Relaxed structures: TaNbW6

One point defect at a time was put into TaNbW6: Nb-on-Ta antisite; W-on-Ta antisite; W vacancy (site 1 of 3). The perfect cell has 32 atoms. Its lattice was held, and the atoms relaxed.

A neutral Nb-on-Ta antisite in TaNbW6 (Cmmm), 32-atom cell, relaxed in r2SCAN:
{"group": "Fmmm", "cell": {"a": 9.043, "b": 12.785, "c": 18.067}, "sites": [["Nb", "4a", 0, 0, 0], ["Nb", "8h", 0, 0.2496, 0.5], ["Nb", "8i", 0, 0, 0.2499], ["Ta", "4b", 0, 0, 0.5], ["Ta", "8c", 0, 0.25, 0.25], ["W", "16j", 0.25, 0.25, 0.1255], ["W", "16k", 0.25, 0.1248, 0.25], ["W", "16m", 0, 0.1249, 0.1249], ["W", "16m", 0, 0.125, 0.375], ["W", "16n", 0.2497, 0, 0.3753], ["W", "16o", 0.2497, 0.1251, 0]]}

A neutral Nb-on-Ta antisite in TaNbW6 (Cmmm), 32-atom cell, relaxed in PBEsol:
{"group": "Fmmm", "cell": {"a": 8.99, "b": 12.719, "c": 17.985}, "sites": [["Nb", "4a", 0, 0, 0], ["Nb", "8h", 0, 0.2496, 0.5], ["Nb", "8i", 0, 0, 0.2499], ["Ta", "4b", 0, 0, 0.5], ["Ta", "8c", 0, 0.25, 0.25], ["W", "16j", 0.25, 0.25, 0.1254], ["W", "16k", 0.25, 0.1248, 0.25], ["W", "16m", 0, 0.1249, 0.1249], ["W", "16m", 0, 0.125, 0.375], ["W", "16n", 0.2497, 0, 0.3753], ["W", "16o", 0.2497, 0.1251, 0]]}

A neutral W-on-Ta antisite in TaNbW6 (Cmmm), 32-atom cell, relaxed in r2SCAN:
{"group": "Fmmm", "cell": {"a": 9.043, "b": 12.785, "c": 18.067}, "sites": [["Nb", "8h", 0, 0.2499, 0], ["Nb", "8i", 0, 0, 0.2499], ["Ta", "4b", 0, 0, 0.5], ["Ta", "8c", 0, 0.25, 0.25], ["W", "4a", 0, 0, 0], ["W", "16j", 0.25, 0.25, 0.1253], ["W", "16k", 0.25, 0.1247, 0.25], ["W", "16m", 0, 0.1241, 0.1241], ["W", "16m", 0, 0.1252, 0.3753], ["W", "16n", 0.2499, 0, 0.1244], ["W", "16o", 0.2481, 0.1246, 0]]}

A neutral W-on-Ta antisite in TaNbW6 (Cmmm), 32-atom cell, relaxed in PBEsol:
{"group": "Fmmm", "cell": {"a": 8.99, "b": 12.719, "c": 17.985}, "sites": [["Nb", "8h", 0, 0.2498, 0], ["Nb", "8i", 0, 0, 0.2499], ["Ta", "4b", 0, 0, 0.5], ["Ta", "8c", 0, 0.25, 0.25], ["W", "4a", 0, 0, 0], ["W", "16j", 0.25, 0.25, 0.1252], ["W", "16k", 0.25, 0.1247, 0.25], ["W", "16m", 0, 0.1242, 0.1242], ["W", "16m", 0, 0.1252, 0.3753], ["W", "16n", 0.2499, 0, 0.1245], ["W", "16o", 0.2483, 0.1247, 0]]}

A neutral W vacancy (site 1 of 3) in TaNbW6 (Cmmm), 32-atom cell, relaxed in r2SCAN:
{"group": "C2/m", "cell": {"a": 12.785, "b": 9.043, "c": 11.066, "beta": 125.28}, "sites": [["Nb", "4i", 0.0007, 0, 0.25], ["Nb", "4i", 0.0008, 0.5, 0.2564], ["Ta", "4i", 0.2447, 0.5, 0.7438], ["Ta", "4i", 0.2493, 0.5, 0.25], ["W", "2a", 0, 0, 0], ["W", "2b", 0, 0.5, 0], ["W", "2c", 0, 0, 0.5], ["W", "4i", 0.2488, 0.5, 0.9975], ["W", "4i", 0.2498, 0, 0.5], ["W", "8j", 0.1241, 0.2523, 0.5013], ["W", "8j", 0.1244, 0.249, 0.7493], ["W", "8j", 0.1251, 0.25, 0.0009], ["W", "8j", 0.1257, 0.25, 0.2518]]}

A neutral W vacancy (site 1 of 3) in TaNbW6 (Cmmm), 32-atom cell, relaxed in PBEsol:
{"group": "C2/m", "cell": {"a": 12.719, "b": 8.99, "c": 11.014, "beta": 125.27}, "sites": [["Nb", "4i", 0.0006, 0, 0.2498], ["Nb", "4i", 0.0009, 0.5, 0.2563], ["Ta", "4i", 0.2445, 0.5, 0.7436], ["Ta", "4i", 0.2494, 0.5, 0.2498], ["W", "2a", 0, 0, 0], ["W", "2b", 0, 0.5, 0], ["W", "2c", 0, 0, 0.5], ["W", "4i", 0.2487, 0.5, 0.9973], ["W", "4i", 0.2494, 0, 0.5001], ["W", "8j", 0.124, 0.2523, 0.5011], ["W", "8j", 0.1243, 0.249, 0.7494], ["W", "8j", 0.1251, 0.25, 0.0008], ["W", "8j", 0.1257, 0.25, 0.2519]]}
